Relaxed structures: TaNbN2

Films of TaNbN2 with (100) faces were cut to different thicknesses. Each has the bulk's composition, and bare surfaces. Indices refer to the conventional cell of the ordered crystal (Imm2). On the hexagonal axes of the simpler crystal in which Nb and Ta aren't told apart, (100) is of the type {11-20}. The in-plane lattice was held at the bulk's, and all atoms relaxed.

The (100) surface of TaNbN2 (Imm2), 4.4 Å film, relaxed in PBE (VASP):
12
Lattice="5.7821 0 0 0 5.119 0 0 0 15.956" pbc="T T F"
Ta 0 0.678 6.606
Nb 2.891 0.79 6.564
N 1.462 4.363 6.628
N 4.32 4.363 6.628
N 1.455 1.725 7.978
N 4.328 1.725 7.978
Nb 0 3.411 7.978
Ta 2.891 3.467 7.978
Ta 0 0.678 9.35
N 1.462 4.363 9.328
N 4.32 4.363 9.328
Nb 2.891 0.79 9.392

The (100) surface of TaNbN2 (Imm2), 5.9 Å film, relaxed in PBE (VASP):
16
Lattice="5.7821 0 0 0 5.119 0 0 0 17.4339" pbc="T T F"
Ta 0 0.713 6.627
Nb 2.891 0.748 6.583
N 1.449 4.382 6.661
N 4.333 4.382 6.661
N 1.441 1.713 7.933
N 4.341 1.713 7.933
Ta 2.891 3.413 7.932
Nb 0 3.412 7.959
Ta 0 0.853 9.502
Nb 2.891 0.852 9.475
N 1.45 4.273 9.501
N 4.332 4.273 9.501
N 1.442 1.823 10.773
N 4.34 1.823 10.773
Ta 2.891 3.272 10.807
Nb 0 3.308 10.851

The (100) surface of TaNbN2 (Imm2), 7.4 Å film, relaxed in PBE (VASP):
20
Lattice="5.7821 0 0 0 5.119 0 0 0 18.9119" pbc="T T F"
Ta 0 0.717 6.614
Nb 2.891 0.762 6.573
N 1.453 4.39 6.663
N 4.329 4.39 6.663
N 1.446 1.717 7.953
N 4.336 1.717 7.953
Nb 0 3.404 7.952
Ta 2.891 3.417 7.958
Ta 0 0.83 9.456
Nb 2.891 0.86 9.456
N 1.448 4.235 9.456
N 4.334 4.235 9.456
N 1.446 1.717 10.959
N 4.336 1.717 10.959
Nb 0 3.404 10.96
Ta 2.891 3.417 10.954
N 1.453 4.39 12.249
N 4.329 4.39 12.249
Ta 0 0.717 12.298
Nb 2.891 0.762 12.339

The (100) surface of TaNbN2 (Imm2), 8.9 Å film, relaxed in PBE (VASP):
24
Lattice="5.7821 0 0 0 5.119 0 0 0 20.3899" pbc="T T F"
Ta 0 0.722 6.608
Nb 2.891 0.765 6.572
N 1.45 4.393 6.652
N 4.332 4.393 6.652
Nb 0 3.411 7.946
Ta 2.891 3.42 7.943
N 1.441 1.719 7.964
N 4.341 1.719 7.964
Ta 0 0.833 9.467
Nb 2.891 0.849 9.453
N 1.452 4.245 9.462
N 4.33 4.245 9.462
N 1.439 1.686 10.928
N 4.343 1.686 10.928
Nb 0 3.409 10.937
Ta 2.891 3.393 10.923
Ta 0 0.861 12.446
Nb 2.891 0.851 12.444
N 1.45 4.278 12.426
N 4.332 4.278 12.426
N 1.441 1.833 13.738
N 4.341 1.833 13.738
Nb 0 3.325 13.818
Ta 2.891 3.281 13.782
